Computed properties of PdAuSi4 (P4/mmm)

This crystal was derived from PdAuSn4 (P4/mmm) by replacing Sn by Si.

How was it computed?
PBEsol: plane-wave DFT (VASP), gave the structure
PET-OMat-S: machine-learned potential, relaxed for itself
r2SCAN: meta-GGA DFT (VASP), relaxed for itself
MS-B86bl: meta-GGA DFT (VASP), relaxed for itself

Computing times, on virtual CPUs of a shared AMD EPYC server
Method | k-points | One run
PBEsol (VASP) | 9×9×7 | 46 s on 1 CPU
r2SCAN (VASP) | 9×9×7 | 86 s on 1 CPU
MS-B86bl (VASP) | 9×9×7 | 94 s on 1 CPU
PET-OMat-S | n/a | under 1 s on 1 CPU
One run is the wall time to compute the 6-atom cell from scratch, at fixed geometry with those k-points, plus any analysis of its bands, orbitals and charges, which differs between methods.

PBEsol: This metal's shear constants change too much with the k-mesh or smearing to give. MS-B86bl is a meta-GGA “made simple”, meant for molecules on metals. The density of states is a broadened average over interpolated bands, and can be 20% or more from the value at the Fermi level itself.

What does the calculation predict?
Property | Method and value
Formation energy (eV/atom) | PBEsol gives −0.044, PET-OMat-S gives 0.012, r2SCAN gives 0.117, MS-B86bl gives 0.058
Volume per atom (Å³) | PBEsol gives 16.92, PET-OMat-S gives 17.40, r2SCAN gives 17.07, MS-B86bl gives 17.01
Density of states at E_F (states/eV per atom) | PBEsol gives 0.48, r2SCAN gives 0.41, MS-B86bl gives 0.46

It has no band gap in PBEsol.

What is known of its stability?
At 0 K, PBEsol finds it unstable against strain.

Where are the atoms?
The crystal is tetragonal (P4/mmm). Its primitive cell in fractional coordinates:
a, b, c = 4.099, 4.099, 6.041 Å; α, β, γ = 90°, 90°, 90°
Pd 0 0 0
Si 0 0.5 0.2385
Si 0 0.5 0.7615
Si 0.5 0 0.2385
Si 0.5 0 0.7615
Au 0.5 0.5 0.5